Relaxed structures: Sn3Si5

One point defect at a time was put into Sn3Si5: Si-on-Sn antisite (site 1 of 3); F interstitial. The perfect cell has 32 atoms. Its lattice was held, and the atoms relaxed.

A neutral Si-on-Sn antisite (site 1 of 3) in Sn3Si5 (Pmm2), 32-atom cell, relaxed in r2SCAN (VASP):
{"group": "Fmm2", "cell": {"a": 8.285, "b": 16.415, "c": 23.632}, "sites": [["Si", "4a", 0, 0, 0.8721], ["Si", "8b", 0.25, 0.25, 0.1999], ["Si", "8b", 0.25, 0.25, 0.4378], ["Si", "8c", 0, 0.1171, 0.8111], ["Si", "8c", 0, 0.1256, 0.3067], ["Si", "8d", 0.2351, 0, 0.9332], ["Si", "8d", 0.2496, 0, 0.1987], ["Si", "16e", 0.2468, 0.1238, 0.9901], ["Si", "16e", 0.2485, 0.1236, 0.7543], ["Sn", "4a", 0, 0, 0.1338], ["Sn", "4a", 0, 0, 0.3725], ["Sn", "4a", 0, 0, 0.6339], ["Sn", "8c", 0, 0.1233, 0.5548], ["Sn", "8c", 0, 0.1253, 0.0565], ["Sn", "8c", 0, 0.2481, 0.8725], ["Sn", "8c", 0, 0.2493, 0.6339]]}

A neutral Si-on-Sn antisite (site 1 of 3) in Sn3Si5 (Pmm2), 32-atom cell, relaxed in PBEsol (GPAW):
{"group": "Fmm2", "cell": {"a": 8.29, "b": 16.357, "c": 23.498}, "sites": [["Si", "4a", 0, 0, 0.6279], ["Si", "8b", 0.25, 0.25, 0.0624], ["Si", "8b", 0.25, 0.25, 0.3001], ["Si", "8c", 0, 0.1171, 0.6892], ["Si", "8c", 0, 0.1256, 0.1936], ["Si", "8d", 0.2352, 0, 0.567], ["Si", "8d", 0.2496, 0, 0.3013], ["Si", "16e", 0.2469, 0.1237, 0.5098], ["Si", "16e", 0.2483, 0.1237, 0.7455], ["Sn", "4a", 0, 0, 0.1273], ["Sn", "4a", 0, 0, 0.366], ["Sn", "4a", 0, 0, 0.8659], ["Sn", "8c", 0, 0.1233, 0.9453], ["Sn", "8c", 0, 0.1253, 0.4436], ["Sn", "8c", 0, 0.2482, 0.6275], ["Sn", "8c", 0, 0.2493, 0.8659]]}

A neutral F interstitial in Sn3Si5 (Pmm2), 32-atom cell, relaxed in r2SCAN (VASP):
{"group": "Fmm2", "cell": {"a": 8.285, "b": 16.415, "c": 23.632}, "sites": [["F", "4a", 0, 0, 0.5632], ["Si", "4a", 0, 0, 0.2001], ["Si", "4a", 0, 0, 0.4378], ["Si", "4a", 0, 0, 0.6997], ["Si", "4a", 0, 0, 0.9373], ["Si", "8c", 0, 0.1248, 0.7537], ["Si", "8c", 0, 0.1248, 0.2535], ["Si", "8c", 0, 0.1256, 0.9904], ["Si", "8c", 0, 0.1256, 0.491], ["Si", "8c", 0, 0.2499, 0.4371], ["Si", "8c", 0, 0.2499, 0.6993], ["Si", "16e", 0.2498, 0.1253, 0.3067], ["Sn", "8b", 0.25, 0.25, 0.1346], ["Sn", "8b", 0.25, 0.25, 0.3722], ["Sn", "8d", 0.249, 0, 0.3722], ["Sn", "8d", 0.25, 0, 0.6351], ["Sn", "16e", 0.2498, 0.1242, 0.0551]]}

A neutral F interstitial in Sn3Si5 (Pmm2), 32-atom cell, relaxed in PBEsol (GPAW):
{"group": "Fmm2", "cell": {"a": 8.29, "b": 16.357, "c": 23.498}, "sites": [["F", "4a", 0, 0, 0.4429], ["Si", "4a", 0, 0, 0.0628], ["Si", "4a", 0, 0, 0.3009], ["Si", "4a", 0, 0, 0.5623], ["Si", "4a", 0, 0, 0.7995], ["Si", "8c", 0, 0.1244, 0.508], ["Si", "8c", 0, 0.1247, 0.2465], ["Si", "8c", 0, 0.1251, 0.7462], ["Si", "8c", 0, 0.1256, 0.0096], ["Si", "8c", 0, 0.2491, 0.5623], ["Si", "8c", 0, 0.2499, 0.3006], ["Si", "16e", 0.2499, 0.1256, 0.1934], ["Sn", "8b", 0.25, 0.25, 0.1273], ["Sn", "8b", 0.25, 0.25, 0.3652], ["Sn", "8d", 0.2486, 0, 0.8648], ["Sn", "8d", 0.249, 0, 0.628], ["Sn", "16e", 0.2488, 0.1245, 0.9444]]}
